Mg2ScIn (P4/mmm)

This crystal was modelled from Mg2ScSn (P4/mmm) by replacing Sn by In.

The geometry is from r2SCAN (our DFT code, 500 eV cutoff) under symmetry constraints. Single-point runs followed with RPA@r2SCAN (VASP). Values from the hybrid HSE06 (our DFT code) and PBEsol (our DFT code) follow a separate relaxation.

Computing times, on virtual CPUs of a shared AMD EPYC server
Method | k-points | One run
r2SCAN (our DFT code) | 8×8×8 | 27 s on 1 CPU
r2SCAN (VASP) | 8×8×8 | not given
PBEsol (our DFT code) | 8×8×8 | 18 s on 1 CPU
MVS (VASP) | 8×8×8 | not given
r2SCAN+SOC (our DFT code) | 8×8×8 | 42 s on 1 CPU
HSE06 (our DFT code) | 7×7×7 | 50 s on 2 CPUs
RPA@r2SCAN (VASP) | n/a | not given
One run is the wall time to compute the 4-atom cell from scratch, at fixed geometry with those k-points, plus any analysis of its bands, orbitals and charges, which differs between methods. The RPA's time for a cell covers about twenty starts of its program, on the primitive cell and several k-meshes, which count as one run.

The RPA's numerical error is about 5 meV per atom in a crystal with a clear gap and 15 in one without, or at times three times that, so it doesn't resolve smaller differences. The Fermi velocity is from interpolated bands, which at times puts it 10 to 20% too low. HSE06 tends to make a metal's bands too wide and its moments too large, so a GGA is often nearer to measurement. The density of states is a broadened average over interpolated bands, and can be 20% or more from the value at the Fermi level itself.

The crystal is tetragonal (P4/mmm). Its primitive cell in extended XYZ format, in Å:
4
Lattice="-4.3649 0 0 0 -4.3649 0 0 0 4.6135" pbc="T T T"
Mg 0 -2.182 2.307
Mg -2.182 0 2.307
Sc 0 0 0
In -2.182 -2.182 0

Property | r2SCAN | HSE06 | PBEsol | RPA@r2SCAN
Formation energy (eV/atom) | −0.309 | −0.294 | −0.280 | −0.255
Volume per atom (Å³) | 21.97 | 22.08 | 21.50 | n/a
Bulk modulus (GPa) | n/a | 55 | 56 | n/a
Density of states at E_F (states/eV per atom) | 0.53 | 0.43 | 0.56 | n/a
Shear modulus (GPa) | n/a | 27 | 28 | n/a
Highest phonon at Γ (cm⁻¹) | 266 | 261 | 264 | n/a
Mean Fermi velocity (10⁵ m/s) | 5.9 | 6.8 | 5.5 | n/a

It has no band gap in r2SCAN, and the states at the Fermi level are mainly Sc d and In p. It has none in HSE06 either.

At 0 K, r2SCAN finds no imaginary vibration at the zone centre.